Monoclinic Na4Cu2I5Cl from first principles

Na4Cu2I5Cl was built from Na2AgCl3 (Immm) by replacing 83.3% of the Cl by I in an ordered pattern, then replacing Ag by Cu.

Method
VASP relaxed the cell in HSE06, with PBE PAW potentials (Na_pv, Cl, Cu, I_GW), a 500 eV cutoff, Gaussian smearing of 0.02 eV, 25% exact exchange screened at 0.2 1/Å, and energies, forces and stresses corrected to twice the k-points along each axis by r2SCAN's change. A copy was also relaxed with r2SCAN (VASP).

Computing times, on virtual CPUs of a shared Intel Xeon server
Method | k-points | One run
HSE06 (VASP) | 2×2×2 | 7.8 min on 4 CPUs
r2SCAN (VASP) | 5×5×4 | 5.4 min on 8 CPUs
HSE12 (VASP) | 2×2×2 | 4 min on 8 CPUs
One run is the wall time to compute the 12-atom cell from scratch, at fixed geometry with those k-points, plus any analysis of its bands, orbitals and charges, which differs between methods. Semilocal runs correct the energies, forces and stresses of HSE06 (VASP) and HSE12 (VASP) for a coarse k-mesh, and a single run's time leaves them out.

A machine-learned potential finds that this structure, once disturbed, distorts and gains at least 54 meV per atom. Spin-orbit coupling is left out of the properties listed below, though the crystal holds I. The formation energy's elemental references include the I2 molecule. The HSE06 k-mesh is coarse, which can put its gap about 0.05 eV off.

Structure
The crystal is monoclinic (C2/m). Its primitive cell in POSCAR format:
Na4Cu2I5Cl
1.0
-2.1022 -3.2461 -6.4643
2.1022 3.2461 -6.4643
4.2234 -6.5043 0
Na I Cl Cu
4 5 1 2
Direct
0.186 0.1248 0.4695
0.6248 0.686 0.0305
0.314 0.3752 0.0305
0.8752 0.814 0.4695
0.75 0.25 0.75
0.0998 0.5998 0.75
0.6028 0.1028 0.25
0.4002 0.9002 0.75
0.8972 0.3972 0.25
0.25 0.75 0.25
0.9811 0.0189 0.9442
0.5189 0.4811 0.5558

Stability
At 0 K, the machine-learned potential SevenNet-l3i5 finds it unstable, with imaginary vibration at the zone centre (down to 44i cm⁻¹).

Properties
Method | Band gap (eV) | Formation energy (eV/atom) | Volume per atom (Å³) | Harmonic-mean electron mass (m_e)
HSE06 | 3.03 | −1.093 | 29.50 | 0.266
r2SCAN | 2.16 | −1.142 | 28.73 | n/a

In HSE06 the gap is indirect; the valence edge is mainly I p and Cu d; the conduction edge is mainly I s and Cu s.